Computed properties of Fe4Co6Mn5Ni (Fmmm)

Fe4Co6Mn5Ni was derived from Fe2Co3Ni3 (Pmmm; itself made from Ni3Fe by substitution) by replacing 83.3% of the Ni by Mn in an ordered pattern. The last PBE run on this cell left a force of 0.30 eV/Å, so it isn't at rest in the electronic state that this run found.

PBE: plane-wave DFT (VASP), gave the structure
PET-OMat-S: machine-learned potential, relaxed for itself

Computing times, on virtual CPUs of a shared Intel Xeon (Granite Rapids) server
Method | k-points | One run
PBE (VASP) | 6×6×6 | 43 min on 16 CPUs
PET-OMat-S | n/a | under 1 s on 1 CPU
One run is the wall time to compute the 16-atom cell from scratch, at fixed geometry with those k-points, plus any analysis of its bands, orbitals and charges, which differs between methods.

The formation energy's elemental references include antiferromagnetic fcc Mn. The spins were started parallel, and another order may lie lower.

The crystal is orthorhombic (Fmmm). Its primitive cell in fractional coordinates:
a, b, c = 4.977, 4.977, 7.97 Å; α, β, γ = 108.48°, 108.48°, 89.14°
Fe 0.6221 0.6221 0.2474
Fe 0.1253 0.1253 0.2474
Fe 0.8747 0.8747 0.7526
Fe 0.3779 0.3779 0.7526
Co 0.6239 0.1229 0.2467
Co 0.1229 0.6239 0.2467
Co 0.75 0.25 0
Co 0.25 0.75 0
Co 0.8771 0.3761 0.7533
Co 0.3761 0.8771 0.7533
Mn 0.2481 0.2481 0.9963
Mn 0.7519 0.7519 0.0037
Mn 0.5 0 0.5
Mn 0 0.5 0.5
Mn 0 0 0.5
Ni 0.5 0.5 0.5

At 0 K, PET-OMat-S finds no imaginary vibration in a supercell of 64 atoms. Its PBE energy of mixing from Fe2Co3Ni3 and Fe2Co3Mn3 in the Pmmm structure is −3 meV/atom.

Property | Method and value
Formation energy (eV/atom) | PET-OMat-S gives 0.030
Volume per atom (Å³) | PET-OMat-S gives 10.95
Bulk modulus (GPa) | PET-OMat-S gives 136

The force field MEAM disagrees on the bulk modulus, giving 184 GPa. PBE in our DFT code has no result, as it didn't converge within the allowed steps. LDA in our DFT code has no result, as it didn't converge within the allowed steps.